Crystal record: FeNi3Si8 (Cmmm)

FeNi3Si8 was modelled from CoNi3Si8 (Cmmm; itself made from NiSi2 by substitution) by replacing Co by Fe.

The DFT code relaxed the cell in PBEsol, with the DFT code's soft PAW datasets, plane waves to 420 eV, Gaussian smearing of 0.1 eV. A copy was also relaxed with the machine-learned potential PET-OMat-S and r2SCAN.

Computing times, on virtual CPUs of a shared Intel Xeon (Granite Rapids) server
Method | k-points | One run
PBEsol | 5×5×9 | 87 s on 1 CPU
r2SCAN | 5×5×9 | 79 s on 1 CPU
PET-OMat-S | n/a | under 1 s on 1 CPU
One run is the wall time to compute the 12-atom cell from scratch, at fixed geometry with those k-points, plus any analysis of its bands, orbitals and charges, which differs between methods.

The density of states is a broadened average over interpolated bands, and can be 20% or more from the value at the Fermi level itself. The properties listed below are for a state with no moment on Fe or Ni.

The crystal is orthorhombic, Cmmm (No. 65), with a = 7.583 Å, b = 10.699 Å, c = 3.776 Å. Its sites are Si 4i (0, 0.1209, 0), 4i (0, 0.3732, 0), 8q (0.244, 0.1234, 1/2); Fe 2d (0, 0, 1/2); Ni 4e (1/4, 1/4, 0), 2c (0, 1/2, 1/2).

Method | Formation energy (eV/atom) | Volume per atom (Å³) | Bulk modulus (GPa) | Density of states within 0.4 eV of E_F (states/eV per atom)
PBEsol | −0.501 | 12.76 | n/a | 0.22
PET-OMat-S | −0.378 | 13.08 | 147 | n/a
r2SCAN | −0.359 | 12.77 | n/a | 0.20

It has no band gap in PBEsol, and the states at the Fermi level are mainly Si p and Fe d. The tight-binding model GFN1-xTB disagrees on the volume per atom, giving 14.61 Å³.

At 0 K, PET-OMat-S finds no imaginary vibration in a supercell of 24 atoms.